Relaxed structures from a DFT study of P on W's site in WO3 (P21/c)

They can include metastable forms and reference structures, such as a clean host or a free molecule. Learned potentials proposed many of the starting structures, and made any amorphous part.

A periodic cell (48 O, 1 P and 15 W atoms, charge +1), relaxed in DD-RSH-CAM:
64
Lattice="0 -10.3897 0 10.5708 0 0.0118 5.0934 -5.1948 7.7434" pbc="T T T"
O 9.283 -6.729 0.04
O 9.269 -1.441 0.022
O 3.799 -6.804 0.141
O 3.943 -1.493 0.067
O 6.655 -3.546 0.152
P 11.362 -8.885 1.343
O 2.601 -10.373 1.49
O 5.226 -10.324 1.735
O 10.525 -10.105 1.682
W 6.601 -9.203 1.656
O 10.447 -5.069 1.736
W 1.318 -4.019 1.667
O 7.914 -10.446 1.846
O 2.515 -5.393 1.832
O 7.843 -5.218 1.862
O 5.214 -5.006 1.86
W 6.726 -3.638 1.858
O 2.237 -9.109 1.991
O 5.34 -7.716 1.969
O 10.781 -7.666 2.004
O 10.719 -2.424 1.998
O 8.003 -7.856 2.096
W 4.173 -6.351 2.104
O 2.714 -2.684 2.107
W 3.852 -11.68 2.174
W 9.446 -11.578 2.199
W 9.126 -6.473 2.175
O 8.11 -2.572 2.212
O 5.375 -2.421 2.219
O 3.754 -11.285 3.837
O 6.485 -9.274 3.808
O 3.908 -6.442 3.806
O 11.726 -4.064 3.815
O 9.421 -11.41 3.9
O 9.24 -6.298 3.877
O 6.54 -4.087 3.861
O 11.527 -9.497 4.107
O 4.942 -13.063 5.478
W 6.587 -9.104 5.521
W 11.864 -3.905 5.534
O 12.948 -12.875 5.616
O 7.679 -7.706 5.615
O 12.958 -7.716 5.641
W 6.371 -3.76 5.574
O 7.651 -12.903 5.673
W 11.66 -8.994 5.684
O 5.031 -7.971 5.737
O 10.283 -13.108 5.77
O 10.235 -7.883 5.774
O 13.116 -5.156 5.823
O 7.858 -10.377 5.858
O 5.169 -5.308 5.866
O 5.223 -10.501 5.956
W 14.474 -6.572 6.042
O 10.477 -5.255 5.995
O 7.777 -5.128 6
W 14.362 -11.558 6.093
O 13.096 -10.306 6.118
W 9.078 -6.358 6.111
W 9.19 -11.733 6.169
O 10.454 -10.502 6.308
O 6.106 -13.965 7.62
O 11.807 -14.147 7.7
O 6.528 -8.965 7.714

A periodic cell (48 O, 1 P and 15 W atoms, net moment 1 μB), relaxed in DD-RSH-CAM:
64
Lattice="0 -10.3897 0 10.5708 0 0.0118 5.0934 -5.1948 7.7434" pbc="T T T"
O 3.909 -6.687 0.021
O 9.28 -6.692 0.019
O 3.861 -1.354 0.038
O 9.311 -1.349 0.101
O 6.586 -3.792 0.169
P 1.457 -9.096 1.416
W 1.246 -3.956 1.647
W 6.537 -9.147 1.655
O 7.944 -10.353 1.785
O 2.446 -10.26 1.751
O 5.219 -10.342 1.752
O 10.804 -10.143 1.782
O 2.552 -5.226 1.8
O 10.477 -5.188 1.753
O 2.498 -7.94 1.92
O 10.751 -7.945 1.854
O 5.121 -5.236 1.906
W 6.547 -4.146 1.86
O 5.255 -7.757 2.041
O 7.975 -7.847 2.045
O 7.866 -5.304 1.953
O 10.545 -2.517 2.016
W 9.397 -6.758 2.13
O 2.524 -2.578 2.057
O 5.145 -2.525 2.103
W 9.116 -11.794 2.191
W 3.847 -11.732 2.166
W 3.798 -6.656 2.164
O 7.868 -2.61 2.193
O 6.481 -9.247 3.808
O 9.431 -6.528 3.837
O 11.737 -4.071 3.817
O 3.812 -11.425 3.878
O 9.243 -11.438 3.881
O 3.723 -6.489 3.871
O 6.436 -4.03 3.884
O 11.775 -9.152 4.035
W 6.454 -8.972 5.515
W 11.731 -3.784 5.519
O 7.67 -12.854 5.605
O 12.942 -12.87 5.625
O 7.665 -7.677 5.623
W 6.464 -3.78 5.63
O 4.977 -13.129 5.671
O 10.259 -13.13 5.654
W 11.741 -8.989 5.696
O 4.983 -7.928 5.681
O 7.899 -5.124 5.769
O 5.266 -10.517 5.923
O 7.872 -10.283 5.912
O 10.23 -7.957 5.884
O 12.954 -7.664 5.9
O 5.249 -5.336 5.897
O 13.163 -5.084 5.918
O 10.556 -10.54 6.045
O 13.154 -10.303 6.031
O 10.564 -5.322 5.969
W 9.114 -11.582 6.064
W 14.41 -11.585 6.053
W 9.14 -6.403 6.071
W 14.392 -6.389 6.113
O 6.517 -14.121 7.649
O 11.688 -14.084 7.696
O 6.402 -8.924 7.685

A periodic cell (48 O, 1 P and 15 W atoms, charge -1), relaxed in DD-RSH-CAM:
64
Lattice="0 -10.3897 0 10.5708 0 0.0118 5.0934 -5.1948 7.7434" pbc="T T T"
O 9.328 -6.768 0.023
O 3.935 -6.751 0.051
O 6.757 -3.556 0.08
P 0.908 -9.333 1.285
O 10.434 -10.44 1.451
W 6.577 -9.173 1.639
W 1.338 -4.029 1.632
O 5.026 -10.184 1.719
O 10.673 -5.328 1.727
O 5.309 -5.072 1.67
O 7.76 -10.536 1.76
O 2.21 -10.144 1.818
O 2.758 -5.094 1.823
W 6.351 -3.67 1.764
O 10.885 -8.108 1.91
O 8.01 -5.333 1.926
O 8.079 -7.999 2.037
O 10.557 -2.651 2.024
O 2.526 -2.445 2.013
O 5.166 -2.372 1.982
W 3.579 -11.394 2.095
O 5.529 -7.643 2.082
W 9.193 -6.573 2.139
W 9.241 -11.806 2.163
O 2.851 -7.776 2.205
W 4.019 -6.581 2.238
O 7.942 -2.658 2.278
O 9.341 -11.42 3.84
O 3.752 -11.316 3.807
O 6.495 -9.351 3.802
O 11.798 -4.095 3.813
O 6.384 -4.048 3.829
O 9.407 -6.507 3.864
O 4.05 -6.217 3.946
O 11.584 -9.473 4.061
W 6.487 -9.034 5.501
O 12.976 -7.706 5.504
W 11.767 -3.817 5.515
O 4.953 -13.147 5.6
O 10.279 -13.146 5.63
O 7.666 -12.928 5.631
O 12.951 -12.878 5.61
O 5.019 -7.988 5.637
O 7.698 -7.739 5.583
W 6.466 -3.849 5.567
W 11.778 -9.044 5.656
O 7.869 -5.173 5.684
O 5.28 -10.563 5.936
O 7.882 -10.364 5.898
O 10.268 -7.956 5.895
O 13.144 -5.124 5.93
W 14.393 -6.452 6.031
W 9.157 -6.436 6.019
O 5.246 -5.37 6.018
O 10.546 -5.316 5.955
W 9.157 -11.634 6.113
W 14.445 -11.643 6.071
O 13.18 -10.33 6.052
O 10.551 -10.549 6.19
O 6.421 -14.241 7.613
O 11.712 -14.106 7.675
O 6.469 -8.964 7.666
O 14.239 -6.824 7.719
O 8.878 -6.482 7.741

A periodic cell (48 O and 16 W atoms), relaxed in DD-RSH-CAM:
64
Lattice="0 -10.3897 0 10.5708 0 0.0118 5.0934 -5.1948 7.7434" pbc="T T T"
O 3.951 -6.703 0.065
O 9.232 -6.699 0.072
O 3.946 -1.506 0.066
O 9.232 -1.509 0.07
W 1.255 -9.189 1.69
W 6.528 -9.173 1.697
W 1.243 -3.978 1.693
W 6.541 -3.996 1.693
O 2.551 -10.44 1.838
O 7.832 -10.434 1.835
O 5.143 -10.299 1.782
O 10.431 -10.302 1.787
O 2.543 -5.242 1.829
O 7.831 -5.249 1.842
O 5.142 -5.105 1.78
O 10.429 -5.105 1.789
O 2.667 -7.862 2.138
O 7.955 -7.864 2.144
O 5.354 -7.68 2.106
O 10.643 -7.684 2.109
O 2.665 -2.668 2.138
O 7.95 -2.671 2.142
O 5.358 -2.491 2.098
O 10.636 -2.485 2.112
W 3.919 -11.79 2.232
W 9.183 -11.777 2.237
W 3.901 -6.58 2.229
W 9.203 -6.593 2.237
O 3.919 -11.508 3.934
O 9.183 -11.498 3.939
O 6.465 -9.306 3.867
O 11.748 -9.304 3.872
O 3.904 -6.3 3.931
O 9.199 -6.308 3.939
O 6.462 -4.109 3.868
O 11.751 -4.112 3.874
W 6.451 -9.011 5.567
W 11.744 -9.019 5.573
W 6.457 -3.823 5.568
W 11.738 -3.817 5.573
O 4.98 -13.158 5.703
O 10.264 -13.155 5.695
O 7.665 -12.906 5.665
O 12.951 -12.904 5.669
O 4.978 -7.96 5.689
O 10.267 -7.961 5.702
O 7.666 -7.711 5.662
O 12.951 -7.709 5.662
O 5.262 -10.539 6.02
O 10.545 -10.541 6.018
O 7.859 -10.327 5.973
O 13.149 -10.33 5.963
O 5.261 -5.348 6.017
O 10.548 -5.345 6.026
O 7.863 -5.136 5.963
O 13.147 -5.131 5.978
W 9.119 -11.614 6.107
W 14.411 -11.619 6.113
W 9.127 -6.425 6.108
W 14.403 -6.421 6.114
O 6.42 -14.111 7.731
O 11.695 -14.095 7.738
O 6.409 -8.901 7.734
O 11.709 -8.916 7.734

A periodic cell (48 O, 1 P and 15 W atoms, charge +2, atomic moments summing to 0.9 μB), relaxed in r2SCAN:
64
Lattice="0 -10.3897 0 10.5708 0 0.0118 5.0934 -5.1948 7.7434" pbc="T T T"
O 9.309 -6.844 0.052
O 6.698 -3.393 0.134
O 3.958 -1.567 0.135
O 9.249 -1.577 0.054
O 3.824 -6.914 0.151
P 11.258 -8.837 1.286
O 2.34 -10.588 1.526
O 10.314 -9.983 1.546
O 5.025 -10.186 1.67
W 6.55 -9.202 1.664
O 2.421 -5.466 1.732
O 7.743 -5.362 1.709
O 10.345 -4.986 1.69
O 5.102 -4.831 1.738
W 1.299 -4.005 1.669
O 7.737 -10.587 1.758
W 6.821 -3.751 1.827
O 2.195 -9.323 1.956
O 5.433 -7.576 2.075
O 10.877 -7.619 2.096
W 4.167 -6.274 2.091
O 10.834 -2.301 2.088
W 4.019 -11.802 2.232
W 9.404 -11.598 2.195
O 8.101 -7.971 2.17
W 9.16 -6.525 2.178
O 2.836 -2.789 2.175
O 8.255 -2.74 2.308
O 5.566 -2.331 2.377
O 6.503 -9.372 3.793
O 3.905 -6.252 3.825
O 6.56 -4.255 3.837
O 11.755 -4.165 3.798
O 9.357 -11.295 3.908
O 3.766 -11.237 3.871
O 9.21 -6.2 3.886
O 11.58 -9.568 4.05
O 4.885 -13.142 5.417
O 7.602 -12.807 5.545
O 12.88 -12.782 5.547
W 6.593 -9.092 5.527
O 12.885 -7.629 5.547
W 11.871 -3.892 5.536
W 6.391 -3.761 5.534
W 11.674 -8.993 5.648
O 4.949 -8.027 5.638
O 7.606 -7.596 5.551
O 10.215 -13.173 5.667
O 10.154 -7.962 5.716
O 13.201 -5.063 5.922
O 5.307 -10.565 6.008
O 7.941 -10.27 5.963
O 5.266 -5.358 6.007
W 14.372 -11.561 6.093
W 14.486 -6.569 6.052
W 9.086 -6.367 6.147
O 10.56 -5.334 6.056
O 7.861 -5.027 6.121
W 9.207 -11.738 6.166
O 13.175 -10.215 6.203
O 10.553 -10.561 6.351
O 6.183 -13.782 7.622
O 11.77 -14.025 7.701
O 6.495 -8.836 7.702

A periodic cell (48 O, 1 P and 15 W atoms, atomic moments summing to 0.9 μB), relaxed in r2SCAN:
64
Lattice="0 -10.3897 0 10.5708 0 0.0118 5.0934 -5.1948 7.7434" pbc="T T T"
O 3.906 -6.851 0.029
O 9.239 -6.843 0.039
O 6.596 -3.625 0.139
O 3.866 -1.535 0.053
O 9.305 -1.525 0.095
P 1.385 -9.097 1.425
O 5.103 -10.257 1.633
W 6.523 -9.122 1.643
W 1.225 -3.938 1.638
O 7.879 -10.414 1.665
O 2.35 -10.348 1.66
O 10.738 -10.131 1.701
O 2.461 -5.325 1.672
O 10.382 -5.103 1.651
O 7.799 -5.361 1.848
O 5.039 -5.144 1.784
W 6.528 -4.091 1.832
O 2.542 -8.056 2.019
O 10.787 -7.858 1.966
O 5.33 -7.683 2.148
W 3.784 -6.651 2.147
O 10.669 -2.439 2.145
W 3.883 -11.733 2.181
W 9.177 -11.737 2.203
O 8.014 -7.927 2.191
W 9.356 -6.71 2.153
O 2.649 -2.684 2.167
O 5.297 -2.446 2.21
O 7.993 -2.662 2.281
O 6.483 -9.419 3.799
O 11.762 -4.225 3.805
O 3.834 -11.3 3.894
O 9.236 -11.284 3.908
O 9.412 -6.354 3.874
O 3.719 -6.347 3.87
O 6.46 -4.174 3.884
O 11.813 -9.382 4.01
O 10.173 -13.21 5.545
O 7.579 -12.753 5.513
O 12.853 -12.766 5.515
W 6.449 -8.988 5.505
O 7.579 -7.584 5.501
W 11.73 -3.792 5.51
O 4.885 -13.209 5.584
O 4.889 -8.021 5.579
W 6.459 -3.779 5.629
W 11.742 -9.013 5.671
O 10.147 -8.056 5.743
O 12.845 -7.561 5.745
O 7.991 -5.025 5.903
O 5.357 -10.603 6.04
O 7.959 -10.188 6.036
O 5.339 -5.419 5.986
O 13.257 -4.98 6.02
W 9.125 -11.593 6.069
W 14.418 -11.602 6.071
O 13.251 -10.203 6.146
W 9.157 -6.423 6.071
W 14.398 -6.406 6.1
O 10.656 -5.4 6.08
O 10.646 -10.629 6.158
O 6.482 -13.979 7.665
O 11.686 -13.923 7.679
O 6.394 -8.758 7.671
